Computed properties of Na3Ba2SrAsSb2 (Amm2)

This crystal was built from Na3Ba3AsSb2 (P-62m) by replacing 33.3% of the Ba by Sr in an ordered pattern.

How was it computed?
HSE06: hybrid DFT (VASP), gave the structure
r2SCAN: meta-GGA DFT (VASP), relaxed for itself
PET-MAD-S 1.6: machine-learned potential, relaxed for itself

Computing times, on virtual CPUs of a shared Intel Xeon server
Method | k-points | One run
HSE06 (VASP) | 2×2×3 | 4.9 min on 4 CPUs
r2SCAN (VASP) | 3×3×5 | 6.1 min on 1 CPU
mBJ (VASP) | 3×3×5 | 5.3 min on 1 CPU
MS0 (VASP) | 3×3×5 | 6.2 min on 1 CPU
DD-r2SCANH (VASP) | 2×2×3 | 2.6 min on 6 CPUs
PET-MAD-S 1.6 | n/a | under 1 s on 1 CPU
One run is the wall time to compute the 9-atom cell from scratch, at fixed geometry with those k-points, plus any analysis of its bands, orbitals and charges, which differs between methods. One run of DD-r2SCANH (VASP) leaves out the run for its permittivity. Semilocal runs correct the energies, forces and stresses of HSE06 (VASP) for a coarse k-mesh, and a single run's time leaves them out.

Spin-orbit coupling is left out of the properties listed below, though the crystal holds Sb. The HSE06 k-mesh is coarse, which can put its gap about 0.05 eV off.

Where are the atoms?
data_Na3Ba2SrAsSb2
_symmetry_space_group_name_H-M 'Amm2'
_symmetry_Int_Tables_number 38
_cell_length_a 4.912
_cell_length_b 14.303
_cell_length_c 8.383
_cell_angle_alpha 90
_cell_angle_beta 90
_cell_angle_gamma 90
loop_
_atom_site_label
_atom_site_fract_x
_atom_site_fract_y
_atom_site_fract_z
Na1 0 0 0.2348
Na2 0 0.3838 0.3806
As1 0.5 0 0.9922
Sb1 0 0.3381 0.0025
Sr1 0.5 0 0.6021
Ba1 0.5 0.2015 0.2024

What does the calculation predict?
Property | HSE06 | r2SCAN | PET-MAD-S 1.6
Band gap (eV) | 1.42 | 1.25 | n/a
Formation energy (eV/atom) | −0.977 | −1.050 | −1.072
Volume per atom (Å³) | 32.72 | 32.80 | 32.66
Bulk modulus (GPa) | n/a | n/a | 29

In HSE06 the gap is direct; the valence edge is mainly Sb p. PBEsol+D3(BJ) in the program Quantum ESPRESSO disagrees on the band gap, giving 0.75 eV. All-electron WC in the program FLEUR disagrees on the band gap, giving 0.77 eV.

What is known of its stability?
At 0 K, PET-MAD-S 1.6 finds no imaginary vibration in a supercell of 72 atoms.